Crystal record: SrSnSe3 (P63mc)

This crystal was modelled from SrPbO3 (P63mc; itself made from BaMnO3 by substitution) by replacing Pb by Sn, then replacing O by Se.

How was it computed?
Our DFT code relaxed the cell in r2SCAN, with our DFT code's soft PAW datasets, plane waves to 500 eV, Gaussian smearing of 0.02 eV. A copy was also relaxed with PBE (VASP), the machine-learned potential MACE-MPA-0 and r2SCAN+rVV10 (VASP).

Computing times, on virtual CPUs of a shared Intel Xeon (Granite Rapids) server
Method | k-points | One run
r2SCAN (our DFT code) | 4×4×4 | 52 s on 1 CPU
r2SCAN (VASP) | 4×4×4 | not given
PBE (VASP) | 4×4×4 | not given
r2SCAN+rVV10 (VASP) | 4×4×4 | not given
HSE06 (VASP) | 2×2×2 | not given
MACE-MPA-0 | n/a | under 1 s on 1 CPU
One run is the wall time to compute the 10-atom cell from scratch, at fixed geometry with those k-points, plus any analysis of its bands, orbitals and charges, which differs between methods.

A machine-learned potential finds that this structure, once disturbed, distorts and gains at least 109 meV per atom. A review of the runs doubts the band gap from HSE06 (VASP), as the step to a band edge, which was taken from another method's bands, may not hold here.

What does the calculation predict?
Property | Method and value
Formation energy (eV/atom) | r2SCAN gives −0.961, PBE gives −0.800, MACE-MPA-0 gives −0.862, r2SCAN+rVV10 gives −0.967
Volume per atom (Å³) | r2SCAN gives 29.79, PBE gives 29.97, MACE-MPA-0 gives 29.66, r2SCAN+rVV10 gives 29.07
Highest TO phonon at Γ (cm⁻¹) | PBE gives 209, MACE-MPA-0 gives 201

It has no band gap in r2SCAN.

What is known of its stability?
At 0 K, PBE finds it unstable, with imaginary vibration at the zone centre (down to 78i cm⁻¹).

Where are the atoms?
The crystal is hexagonal (P63mc). Its primitive cell in extended XYZ format, in Å:
10
Lattice="7.182 0 0 -3.591 6.2198 0 0 0 6.6685" pbc="T T T"
Se -1.764 5.165 4.624
Se 0 2.11 4.624
Se 1.764 5.165 4.624
Se 5.355 1.055 1.29
Se 3.591 4.11 1.29
Se 1.827 1.055 1.29
Sr 3.591 2.073 5.415
Sr 0 4.147 2.081
Sn 0 0 3.027
Sn 0 0 6.361

Sn has 6 Se at 2.65 to 2.73 Å.